Monoclinic Zn3SnSi2O9 from first principles

Zn3SnSi2O9 was built from ZnGeO3 (Amm2) by replacing Ge by Si, then replacing 33.3% of the Si by Sn in an ordered pattern.

The geometry is from HSE06 (VASP, 520 eV cutoff) under symmetry constraints. Values from r2SCAN (VASP) and the machine-learned potential SevenNet-0+D3(BJ) follow a separate relaxation.

Computing times, on virtual CPUs of a shared Intel Xeon server
Method | k-points | One run
HSE06 (VASP) | 3×3×3 | 8.1 min on 16 CPUs
r2SCAN (VASP) | 5×5×4 | 4.6 min on 8 CPUs
mBJ (VASP) | 5×5×4 | 6.7 min on 2 CPUs
LMBJ (VASP) | 5×5×4 | 7.3 min on 2 CPUs
sX-LDA (VASP) | 3×3×3 | 7.2 min on 16 CPUs
HSE06+BSE (VASP) | 4×4×4 | 17 min on 16 CPUs
SevenNet-0+D3(BJ) | n/a | under 1 s on 1 CPU
One run is the wall time to compute the 15-atom cell from scratch, at fixed geometry with those k-points, plus any analysis of its bands, orbitals and charges, which differs between methods. Semilocal runs correct the energies, forces and stresses of HSE06 (VASP) for a coarse k-mesh, and a single run's time leaves them out. The time of a method with +BSE in its name includes its semilocal bands and screening, but not the run whose gap it borrows.

The HSE06 k-mesh is coarse, which can put its gap about 0.05 eV off.

data_Zn3SnSi2O9
_symmetry_space_group_name_H-M 'C2'
_symmetry_Int_Tables_number 5
_cell_length_a 8.197
_cell_length_b 8.534
_cell_length_c 6.34
_cell_angle_alpha 90
_cell_angle_beta 104.87
_cell_angle_gamma 90
loop_
_atom_site_label
_atom_site_fract_x
_atom_site_fract_y
_atom_site_fract_z
O1 0.1936 0.413 0.1907
O2 0 0.9343 0.5
O3 0.3996 0.1375 0.1957
O4 0.2461 0.1411 0.5182
O5 0.0821 0.1297 0.841
Zn1 0.1601 0.1638 0.1866
Zn2 0 0.6782 0.5
Sn1 0 0.5286 0
Si1 0.1586 0.0359 0.6669

Method | Band gap (eV) | Formation energy (eV/atom) | Volume per atom (Å³) | Harmonic-mean electron mass (m_e)
HSE06 | 3.47 | −2.019 | 14.29 | n/a
r2SCAN | 2.14 | −2.107 | 14.09 | 0.440
SevenNet-0+D3(BJ) | n/a | −1.942 | 14.29 | n/a

In HSE06 the gap is nearly direct in this ordered cell. LMBJ in the program VASP disagrees on the harmonic-mean electron mass, giving 0.619 m_e. mBJ in the program VASP disagrees on the harmonic-mean electron mass, giving 0.605 m_e. The force field rigid-ion Morse has no result, as it relaxes the crystal to another structure. Excitons were added by the Bethe-Salpeter equation (HSE06+BSE, in VASP), on r2SCAN bands moved rigidly to the gap of HSE06. The equation's k-mesh and limited bands can put its refractive index 5% off, or 10% near the absorption edge. HSE06's gap is often 1 to 3 eV too narrow in a wide-gap crystal, and about 1 eV in a thin film, which puts the excitons too low by as much, and an index up to 15% too high. In HSE06+BSE, the mean refractive index at 589 nm is 1.80.

At 0 K, SevenNet-0+D3(BJ) finds a vibration that is very soft or unstable. Its HSE06 energy of mixing from ZnSiO3 and ZnSnO3 in the Amm2 structure is −9 meV/atom.